Relaxed structures: Ba2ZrTiO6

One point defect at a time was put into Ba2ZrTiO6: Ti vacancy; Zr vacancy. The perfect cell has 40 atoms. Its lattice was held, and the atoms relaxed.

A neutral Ti vacancy in Ba2ZrTiO6 (Fm-3m), 40-atom cell, spin-polarized, relaxed in PBE (VASP):
{"group": "Pm-3m", "cell": {"a": 8.261}, "sites": [["Ba", "8g", 0.2555, 0.2555, 0.2555], ["O", "6e", 0, 0, 0.257], ["O", "6f", 0.2409, 0.5, 0.5], ["O", "12h", 0, 0.241, 0.5], ["Ti", "3d", 0, 0, 0.5], ["Zr", "1a", 0, 0, 0], ["Zr", "3c", 0, 0.5, 0.5]]}
